Zr4Te3Se (I4mm)

This crystal was built from ZrS (P4/nmm) by replacing S by Se, then replacing 75% of the Se by Te in an ordered pattern.

Method
The DFT code relaxed the cell in r2SCAN, with the DFT code's soft PAW datasets, plane waves to 500 eV, Gaussian smearing of 0.1 eV. A copy was also relaxed with PBEsol and the machine-learned potential SevenNet-l3i5.

Computing times, on virtual CPUs of a shared AMD EPYC server
Method | k-points | One run
r2SCAN | 8×8×8 | 95 s on 1 CPU
PBEsol | 8×8×8 | 61 s on 1 CPU
SevenNet-l3i5 | n/a | under 1 s on 1 CPU
One run is the wall time to compute the 8-atom cell from scratch, at fixed geometry with those k-points, plus any analysis of its bands, orbitals and charges, which differs between methods.

The density of states is a broadened average over interpolated bands, and can be 20% or more from the value at the Fermi level itself.

Structure
The crystal is tetragonal (I4mm). Its primitive cell in JSON:
{"lattice_angstrom": [[-3.7486, 3.7486, 0.0], [-3.7486, -3.7486, 0.0], [3.7486, 0.0, 7.2468]], "species": ["Te", "Te", "Te", "Se", "Zr", "Zr", "Zr", "Zr"], "fractional": [[0.1027, 0.1027, 0.7053], [0.6027, 0.6027, 0.7053], [0.4037, 0.9037, 0.3074], [0.88, 0.38, 0.26], [0.8156, 0.8156, 0.1311], [0.3156, 0.3156, 0.1311], [0.6888, 0.1888, 0.8775], [0.1911, 0.6911, 0.8822]]}

Stability
At 0 K, r2SCAN finds no imaginary vibration at the zone centre. Its r2SCAN energy of mixing from ZrSe and ZrTe in the P4/nmm structure is +14 meV/atom.

Properties
Property | r2SCAN | PBEsol | SevenNet-l3i5
Formation energy (eV/atom) | −1.093 | −1.013 | −0.930
Volume per atom (Å³) | 25.46 | 22.95 | 26.37
Bulk modulus (GPa) | n/a | 65 | 34
Density of states within 0.4 eV of E_F (states/eV per atom) | 0.57 | 0.54 | n/a
Shear modulus (GPa) | n/a | 37 | 20
Debye temperature from elasticity (K) | n/a | 260 | 193

It has no band gap in r2SCAN, and the states at the Fermi level are mainly Zr d.